Relaxed structures: MgLaYAl

In MgLaYAl, one La atom in 8 was replaced by Ba or Ce. All runs used one cell of 32 atoms, in which the atoms and the lattice relaxed.

MgLaYAl (F-43m), relaxed in PBEsol (GPAW):
{"group": "F-43m", "cell": {"a": 7.465}, "sites": [["Al", "4c", 0.25, 0.25, 0.25], ["La", "4a", 0, 0, 0], ["Mg", "4d", 0.25, 0.25, 0.75], ["Y", "4b", 0, 0, 0.5]]}

Ba substituting for La in MgLaYAl (F-43m), 1 in 8, relaxed in PBEsol (GPAW):
{"group": "F-43m", "cell": {"a": 14.998}, "sites": [["Al", "16e", 0.1254, 0.1254, 0.3746], ["Al", "16e", 0.1281, 0.1281, 0.8719], ["Ba", "4a", 0, 0, 0], ["La", "4b", 0, 0, 0.5], ["La", "24g", 0.0005, 0.25, 0.25], ["Mg", "16e", 0.1258, 0.1258, 0.6258], ["Mg", "16e", 0.1269, 0.1269, 0.1269], ["Y", "4c", 0.25, 0.25, 0.25], ["Y", "4d", 0.25, 0.25, 0.75], ["Y", "24f", 0, 0, 0.251]]}

Ce substituting for La in MgLaYAl (F-43m), 1 in 8, spin-polarized, relaxed in PBEsol (GPAW):
{"group": "F-43m", "cell": {"a": 14.896}, "sites": [["Al", "16e", 0.1237, 0.1237, 0.8763], ["Al", "16e", 0.1246, 0.1246, 0.3754], ["Ce", "4a", 0, 0, 0], ["La", "4b", 0, 0, 0.5], ["La", "24g", 0.0004, 0.25, 0.75], ["Mg", "16e", 0.124, 0.124, 0.124], ["Mg", "16e", 0.1246, 0.1246, 0.6246], ["Y", "4c", 0.25, 0.25, 0.25], ["Y", "4d", 0.25, 0.25, 0.75], ["Y", "24f", 0, 0, 0.249]]}
